Relaxed structures: MnCo2InN

In MnCo2InN, every Co atom was replaced by Cr, Ni or Zn. Each began in the structure of MnCo2InN, and the atoms and the lattice relaxed within its symmetry.

MnCo2InN (P4/mmm), spin-polarized, relaxed in PBEsol (Quantum ESPRESSO) (doubtful):
{"group": "P4/mmm", "cell": {"a": 3.826, "c": 3.735}, "sites": [["Co", "2e", 0, 0.5, 0.5], ["In", "1c", 0.5, 0.5, 0], ["Mn", "1a", 0, 0, 0], ["N", "1b", 0, 0, 0.5]]}

MnNi2InN (P4/mmm), spin-polarized, relaxed in r2SCAN (VASP) (doubtful):
{"group": "P4/mmm", "cell": {"a": 3.931, "c": 3.89}, "sites": [["In", "1c", 0.5, 0.5, 0], ["Mn", "1a", 0, 0, 0], ["N", "1b", 0, 0, 0.5], ["Ni", "2e", 0, 0.5, 0.5]]}

MnZn2InN (P4/mmm), spin-polarized, unstable to distortion according to a learned potential, relaxed in r2SCAN (VASP):
{"group": "P4/mmm", "cell": {"a": 4.259, "c": 4.096}, "sites": [["In", "1c", 0.5, 0.5, 0], ["Mn", "1a", 0, 0, 0], ["N", "1b", 0, 0, 0.5], ["Zn", "2e", 0, 0.5, 0.5]]}

MnZn2InN (P4/mmm), held on the lattice of MnCo2InN, spin-polarized, relaxed in PBEsol (Quantum ESPRESSO) (doubtful):
{"group": "P4/mmm", "cell": {"a": 3.826, "c": 3.735}, "sites": [["In", "1c", 0.5, 0.5, 0], ["Mn", "1a", 0, 0, 0], ["N", "1b", 0, 0, 0.5], ["Zn", "2e", 0, 0.5, 0.5]]}

MnZn2InN (P4/mmm), held on the lattice of MnCo2InN, spin-polarized, relaxed in r2SCAN (VASP) (doubtful):
{"group": "P4/mmm", "cell": {"a": 3.891, "c": 3.91}, "sites": [["In", "1c", 0.5, 0.5, 0], ["Mn", "1a", 0, 0, 0], ["N", "1b", 0, 0, 0.5], ["Zn", "2e", 0, 0.5, 0.5]]}
